Relaxed structures: BaWO4

In BaWO4, a fraction x of the Ba atoms was replaced by Sr. Every composition used one cell of 12 atoms with 2 of these sites, and the atoms and the lattice relaxed.

BaWO4 (I41/a), relaxed in WC (Quantum ESPRESSO):
{"group": "I4_1/a", "origin": 2, "cell": {"a": 5.627, "c": 12.582}, "sites": [["Ba", "4b", 0, 0.25, 0.625], ["O", "16f", 0.1299, 0.4809, 0.2048], ["W", "4a", 0, 0.25, 0.125]]}

BaWO4 (I41/a), relaxed in sX-LDA (VASP):
{"group": "I4_1/a", "origin": 2, "cell": {"a": 5.55, "c": 12.236}, "sites": [["Ba", "4b", 0, 0.25, 0.625], ["O", "16f", 0.134, 0.4772, 0.2057], ["W", "4a", 0, 0.25, 0.125]]}

BaSrW2O8 (I-4), relaxed in WC (Quantum ESPRESSO):
{"group": "I-4", "cell": {"a": 5.528, "c": 12.195}, "sites": [["Ba", "2a", 0, 0, 0], ["O", "8g", 0.1276, 0.2362, 0.4165], ["O", "8g", 0.1474, 0.7294, 0.8302], ["Sr", "2c", 0, 0.5, 0.25], ["W", "2b", 0, 0, 0.5], ["W", "2d", 0, 0.5, 0.75]]}

BaSrW2O8 (I-4), relaxed in optPBE-vdW (VASP):
{"group": "I-4", "cell": {"a": 5.592, "c": 12.478}, "sites": [["Ba", "2a", 0, 0, 0], ["O", "8g", 0.1234, 0.2374, 0.4181], ["O", "8g", 0.1409, 0.7322, 0.8288], ["Sr", "2c", 0, 0.5, 0.25], ["W", "2b", 0, 0, 0.5], ["W", "2d", 0, 0.5, 0.75]]}

BaSrW2O8 (I-4), relaxed in sX-LDA (VASP):
{"group": "I-4", "cell": {"a": 5.454, "c": 11.909}, "sites": [["Ba", "2a", 0, 0, 0], ["O", "8g", 0.1311, 0.2331, 0.4161], ["O", "8g", 0.1495, 0.7261, 0.831], ["Sr", "2c", 0, 0.5, 0.25], ["W", "2b", 0, 0, 0.5], ["W", "2d", 0, 0.5, 0.75]]}

BaSrW2O8 (I-4), relaxed in LDA (SIESTA):
{"group": "I-4", "cell": {"a": 5.455, "c": 11.989}, "sites": [["Ba", "2a", 0, 0, 0], ["O", "8g", 0.1325, 0.2357, 0.4153], ["O", "8g", 0.1525, 0.7282, 0.8315], ["Sr", "2c", 0, 0.5, 0.25], ["W", "2b", 0, 0, 0.5], ["W", "2d", 0, 0.5, 0.75]]}

SrWO4 (I41/a), relaxed in WC (Quantum ESPRESSO):
{"group": "I4_1/a", "origin": 2, "cell": {"a": 5.412, "c": 11.817}, "sites": [["O", "16f", 0.1457, 0.4858, 0.2091], ["Sr", "4b", 0, 0.25, 0.625], ["W", "4a", 0, 0.25, 0.125]]}

SrWO4 (I41/a), relaxed in optPBE-vdW (VASP):
{"group": "I4_1/a", "origin": 2, "cell": {"a": 5.488, "c": 12.125}, "sites": [["O", "16f", 0.1397, 0.4874, 0.2073], ["Sr", "4b", 0, 0.25, 0.625], ["W", "4a", 0, 0.25, 0.125]]}

SrWO4 (I41/a), relaxed in sX-LDA (VASP):
{"group": "I4_1/a", "origin": 2, "cell": {"a": 5.344, "c": 11.588}, "sites": [["O", "16f", 0.1476, 0.4828, 0.2094], ["Sr", "4b", 0, 0.25, 0.625], ["W", "4a", 0, 0.25, 0.125]]}
